Relaxed structures: TiCu

The outermost plane of Cu on both faces of a (100) film of TiCu was replaced by Al, Co or Ag. The film has 10 atoms in its cell. They relaxed, at the in-plane lattice that an earlier step gave it.

A (100) film of TiCu, about 8 Å thick, relaxed in PBE (VASP):
10
Lattice="3.1277 0 0 0 5.9214 0 0 0 19.2484" pbc="T T F"
Ti 0 2.212 6.576
Cu 0 5.173 6.559
Cu 1.564 0.659 7.961
Ti 1.564 3.798 8.09
Ti 0 2.071 9.624
Cu 0 5.302 9.624
Ti 1.564 3.798 11.159
Cu 1.564 0.659 11.287
Ti 0 2.212 12.672
Cu 0 5.173 12.69

A (100) film of TiCu, about 8 Å thick, relaxed in vdW-DF-cx (SIESTA):
10
Lattice="3.1277 0 0 0 5.9214 0 0 0 19.2484" pbc="T T F"
Ti 0 2.191 6.652
Cu 0 5.193 6.675
Cu 1.564 0.663 8.05
Ti 1.564 3.795 8.123
Ti 0 2.084 9.624
Cu 0 5.289 9.624
Ti 1.564 3.795 11.126
Cu 1.564 0.663 11.198
Ti 0 2.191 12.597
Cu 0 5.193 12.574

A (100) film of TiCu, about 8 Å thick, with Al for the outermost Cu, relaxed in PBE (VASP):
10
Lattice="3.1277 0 0 0 5.9214 0 0 0 19.1622" pbc="T T F"
Al 0 5.227 6.287
Ti 0 2.253 6.485
Cu 1.564 0.643 7.928
Ti 1.564 3.752 8.068
Ti 0 2.03 9.581
Cu 0 5.277 9.581
Ti 1.564 3.752 11.094
Cu 1.564 0.643 11.234
Ti 0 2.253 12.677
Al 0 5.227 12.875

A (100) film of TiCu, about 8 Å thick, with Al for the outermost Cu, relaxed in vdW-DF-cx (SIESTA):
10
Lattice="3.1277 0 0 0 5.9214 0 0 0 19.1622" pbc="T T F"
Al 0 5.239 6.338
Ti 0 2.24 6.555
Cu 1.564 0.643 8.007
Ti 1.564 3.753 8.103
Ti 0 2.032 9.581
Cu 0 5.276 9.581
Ti 1.564 3.753 11.059
Cu 1.564 0.643 11.155
Ti 0 2.24 12.607
Al 0 5.239 12.824

A (100) film of TiCu, about 8 Å thick, with Co for the outermost Cu, spin-polarized, relaxed in PBE (VASP):
10
Lattice="3.1277 0 0 0 5.9214 0 0 0 19.1622" pbc="T T F"
Ti 0 2.413 6.474
Co 0 4.827 6.589
Cu 1.564 0.692 7.774
Ti 1.564 3.87 8.122
Ti 0 2.046 9.581
Cu 0 5.409 9.581
Ti 1.564 3.87 11.04
Cu 1.564 0.692 11.388
Co 0 4.827 12.573
Ti 0 2.413 12.689

A (100) film of TiCu, about 8 Å thick, with Co for the outermost Cu, spin-polarized, relaxed in vdW-DF-cx (SIESTA):
10
Lattice="3.1277 0 0 0 5.9214 0 0 0 19.1622" pbc="T T F"
Ti 0 2.407 6.55
Co 0 4.82 6.704
Cu 1.564 0.685 7.84
Ti 1.564 3.88 8.157
Ti 0 2.053 9.581
Cu 0 5.421 9.581
Ti 1.564 3.88 11.005
Cu 1.564 0.685 11.322
Co 0 4.82 12.458
Ti 0 2.407 12.612

A (100) film of TiCu, about 8 Å thick, with Ag for the outermost Cu, relaxed in PBE (VASP):
10
Lattice="3.1277 0 0 0 5.9214 0 0 0 19.1622" pbc="T T F"
Ag 0 5.205 6.19
Ti 0 2.198 6.516
Cu 1.564 0.66 7.956
Ti 1.564 3.786 8.031
Ti 0 2.076 9.581
Cu 0 5.283 9.581
Ti 1.564 3.786 11.131
Cu 1.564 0.66 11.206
Ti 0 2.198 12.647
Ag 0 5.205 12.972

A (100) film of TiCu, about 8 Å thick, with Ag for the outermost Cu, relaxed in vdW-DF-cx (SIESTA):
10
Lattice="3.1277 0 0 0 5.9214 0 0 0 19.1622" pbc="T T F"
Ag 0 5.214 6.32
Ti 0 2.19 6.583
Cu 1.564 0.668 8.038
Ti 1.564 3.78 8.076
Ti 0 2.078 9.581
Cu 0 5.276 9.581
Cu 1.564 0.668 11.124
Ti 1.564 3.78 11.086
Ti 0 2.19 12.579
Ag 0 5.214 12.843
